Crystal record: La2ScAg3 (P4/mmm)

This crystal was built from Ca2ScAg3 (P4/mmm) by replacing Ca by La.

How was it computed?
Our DFT code relaxed the cell in r2SCAN, with our DFT code's soft PAW datasets, plane waves to 500 eV, Gaussian smearing of 0.1 eV. A copy was also relaxed with the hybrid HSE06 (our DFT code).

Computing times, on virtual CPUs of a shared AMD EPYC server
Method | k-points | One run
r2SCAN (our DFT code) | 10×10×3 | 41 s on 1 CPU
r2SCAN+D3(BJ)+SOC (our DFT code) | 10×10×3 | 76 s on 1 CPU
mBEEF (VASP) | 10×10×3 | not given
HSE06 (our DFT code) | 8×8×3 | 44 s on 4 CPUs
HSEsol (our DFT code) | 8×8×3 | 40 s on 4 CPUs
One run is the wall time to compute the 6-atom cell from scratch, at fixed geometry with those k-points, plus any analysis of its bands, orbitals and charges, which differs between methods.

The plasma energy is the unscreened one, from the bands' slopes on the Fermi surface, which was sampled on a fine grid of its own, and not on the k-mesh. It is not the plasmon's energy, which is shifted by transitions between bands. Among metals that have been measured, Drude fits to optical data mostly come within 10% of such values for simple and noble metals. They are up to about 40% lower for transition metals and their compounds, and lower still for strongly correlated ones. The mean over directions is a root mean square. The product ρλ of resistivity and mean free path follows from the Fermi surface alone, which was sampled on a fine grid of its own, and not on the k-mesh. It assumes one mean free path λ for all electrons, and gives neither ρ nor λ by itself. The smaller it is, the less resistivity a thin film's or wire's surfaces add. As a guide to real films it is rough: among metals that have been measured, fits to resistivity against thickness match it for some, and are larger for most, at times tenfold. The mean over directions is a harmonic one, and can be far from the value in any one direction: here the values in the basal plane and along c differ by a factor of up to 1.6. HSE06 tends to make a metal's bands too wide and its moments too large, so a GGA is often nearer to measurement.

What does the calculation predict?
Method | Formation energy (eV/atom) | Volume per atom (Å³) | Drude plasma energy (mean over directions), in eV | Resistivity times mean free path, ρλ (mean over directions), in 10⁻¹⁶ Ω m²
r2SCAN | −0.246 | 24.82 | 4.51 | 11.8
HSE06 | −0.253 | 25.30 | n/a | n/a

It has no band gap in r2SCAN, and the states at the Fermi level are mainly La d and Sc d. It has none in HSE06 or HSEsol either.

What is known of its stability?
At 0 K, PBEsol in our DFT code finds an imaginary vibration in a supercell of 192 atoms, which may only come from too few k-points, though PBEsol in the program VASP finds no imaginary vibration at the zone centre.

Where are the atoms?
The crystal is tetragonal, P4/mmm (No. 123), with a = 3.616 Å, c = 11.391 Å. Its sites are La 2g (0, 0, 0.3196); Sc 1a (0, 0, 0); Ag 1d (1/2, 1/2, 1/2), 2h (1/2, 1/2, 0.1316).